Relaxed structures: Ti3ZnAl2

In Ti3ZnAl2, a fraction x of the Al atoms was replaced by In. Every composition used one cell of 12 atoms with 4 of these sites, and the atoms and the lattice relaxed.

Ti3ZnAl2 (P4/mmm), relaxed in OFR2 (VASP):
{"group": "P4/mmm", "cell": {"a": 2.789, "c": 11.981}, "sites": [["Al", "2h", 0.5, 0.5, 0.1699], ["Ti", "1a", 0, 0, 0], ["Ti", "2g", 0, 0, 0.3382], ["Zn", "1d", 0.5, 0.5, 0.5]]}

Ti3ZnAl2 (P4/mmm), relaxed in HSE12s (our DFT code):
{"group": "P4/mmm", "cell": {"a": 2.795, "c": 12.184}, "sites": [["Al", "2h", 0.5, 0.5, 0.1681], ["Ti", "1a", 0, 0, 0], ["Ti", "2g", 0, 0, 0.3334], ["Zn", "1d", 0.5, 0.5, 0.5]]}

Ti6Zn2Al3In (I4mm), relaxed in PBEsol (our DFT code):
{"group": "I4mm", "cell": {"a": 3.977, "c": 24.088}, "sites": [["Al", "2a", 0, 0, 0.4132], ["Al", "2a", 0, 0, 0.5849], ["Al", "2a", 0, 0, 0.9132], ["In", "2a", 0, 0, 0.0845], ["Ti", "4b", 0, 0.5, 0.174], ["Ti", "4b", 0, 0.5, 0.3316], ["Ti", "4b", 0, 0.5, 0.4948], ["Zn", "2a", 0, 0, 0.2517], ["Zn", "2a", 0, 0, 0.7519]]}

Ti6Zn2Al3In (I4mm), relaxed in HSE12s (our DFT code):
{"group": "I4mm", "cell": {"a": 3.991, "c": 24.603}, "sites": [["Al", "2a", 0, 0, 0.4139], ["Al", "2a", 0, 0, 0.5841], ["Al", "2a", 0, 0, 0.914], ["In", "2a", 0, 0, 0.0837], ["Ti", "4b", 0, 0.5, 0.1723], ["Ti", "4b", 0, 0.5, 0.3337], ["Ti", "4b", 0, 0.5, 0.4946], ["Zn", "2a", 0, 0, 0.2514], ["Zn", "2a", 0, 0, 0.7517]]}

Ti3ZnAlIn (I4/mmm), relaxed in PBEsol (our DFT code):
{"group": "I4/mmm", "cell": {"a": 4.015, "c": 24.3}, "sites": [["Al", "4e", 0, 0, 0.1635], ["In", "4e", 0, 0, 0.3363], ["Ti", "4d", 0, 0.5, 0.25], ["Ti", "8g", 0, 0.5, 0.0768], ["Zn", "2a", 0, 0, 0], ["Zn", "2b", 0, 0, 0.5]]}

Ti3ZnAlIn (I4/mmm), relaxed in LDA (VASP):
{"group": "I4/mmm", "cell": {"a": 3.969, "c": 24.11}, "sites": [["Al", "4e", 0, 0, 0.1634], ["In", "4e", 0, 0, 0.3364], ["Ti", "4d", 0, 0.5, 0.25], ["Ti", "8g", 0, 0.5, 0.0767], ["Zn", "2a", 0, 0, 0], ["Zn", "2b", 0, 0, 0.5]]}

Ti3ZnAlIn (I4/mmm), relaxed in OFR2 (VASP):
{"group": "I4/mmm", "cell": {"a": 4.027, "c": 24.31}, "sites": [["Al", "4e", 0, 0, 0.1635], ["In", "4e", 0, 0, 0.3363], ["Ti", "4d", 0, 0.5, 0.25], ["Ti", "8g", 0, 0.5, 0.0768], ["Zn", "2a", 0, 0, 0], ["Zn", "2b", 0, 0, 0.5]]}

Ti3ZnAlIn (I4/mmm), relaxed in HSE12s (our DFT code):
{"group": "I4/mmm", "cell": {"a": 4.037, "c": 24.767}, "sites": [["Al", "4e", 0, 0, 0.1644], ["In", "4e", 0, 0, 0.3358], ["Ti", "4d", 0, 0.5, 0.25], ["Ti", "8g", 0, 0.5, 0.0784], ["Zn", "2a", 0, 0, 0], ["Zn", "2b", 0, 0, 0.5]]}

Ti3ZnAlIn (I4/mmm), relaxed in HSE06 (our DFT code):
{"group": "I4/mmm", "cell": {"a": 4.041, "c": 24.613}, "sites": [["Al", "4e", 0, 0, 0.1641], ["In", "4e", 0, 0, 0.3359], ["Ti", "4d", 0, 0.5, 0.25], ["Ti", "8g", 0, 0.5, 0.0778], ["Zn", "2a", 0, 0, 0], ["Zn", "2b", 0, 0, 0.5]]}

Ti6Zn2AlIn3 (I4mm), relaxed in PBEsol (our DFT code):
{"group": "I4mm", "cell": {"a": 4.079, "c": 24.207}, "sites": [["Al", "2a", 0, 0, 0.9119], ["In", "2a", 0, 0, 0.0862], ["In", "2a", 0, 0, 0.412], ["In", "2a", 0, 0, 0.5862], ["Ti", "4b", 0, 0.5, 0.1772], ["Ti", "4b", 0, 0.5, 0.3273], ["Ti", "4b", 0, 0.5, 0.4958], ["Zn", "2a", 0, 0, 0.2516], ["Zn", "2a", 0, 0, 0.7514]]}

Ti6Zn2AlIn3 (I4mm), relaxed in HSE12s (our DFT code):
{"group": "I4mm", "cell": {"a": 4.092, "c": 24.81}, "sites": [["Al", "2a", 0, 0, 0.9126], ["In", "2a", 0, 0, 0.0858], ["In", "2a", 0, 0, 0.4127], ["In", "2a", 0, 0, 0.5854], ["Ti", "4b", 0, 0.5, 0.1759], ["Ti", "4b", 0, 0.5, 0.3289], ["Ti", "4b", 0, 0.5, 0.4958], ["Zn", "2a", 0, 0, 0.2515], ["Zn", "2a", 0, 0, 0.751]]}

Ti3ZnIn2 (P4/mmm), relaxed in r2SCAN (our DFT code):
{"group": "P4/mmm", "cell": {"a": 2.946, "c": 12.232}, "sites": [["In", "2h", 0.5, 0.5, 0.1755], ["Ti", "1a", 0, 0, 0], ["Ti", "2g", 0, 0, 0.3536], ["Zn", "1d", 0.5, 0.5, 0.5]]}

Ti3ZnIn2 (P4/mmm), relaxed in OFR2 (VASP):
{"group": "P4/mmm", "cell": {"a": 2.927, "c": 12.176}, "sites": [["In", "2h", 0.5, 0.5, 0.1755], ["Ti", "1a", 0, 0, 0], ["Ti", "2g", 0, 0, 0.3534], ["Zn", "1d", 0.5, 0.5, 0.5]]}

Ti3ZnIn2 (P4/mmm), relaxed in HSE12s (our DFT code):
{"group": "P4/mmm", "cell": {"a": 2.929, "c": 12.448}, "sites": [["In", "2h", 0.5, 0.5, 0.1743], ["Ti", "1a", 0, 0, 0], ["Ti", "2g", 0, 0, 0.3506], ["Zn", "1d", 0.5, 0.5, 0.5]]}

Ti3ZnIn2 (P4/mmm), relaxed in HSE06 (our DFT code):
{"group": "P4/mmm", "cell": {"a": 2.936, "c": 12.333}, "sites": [["In", "2h", 0.5, 0.5, 0.1746], ["Ti", "1a", 0, 0, 0], ["Ti", "2g", 0, 0, 0.3519], ["Zn", "1d", 0.5, 0.5, 0.5]]}
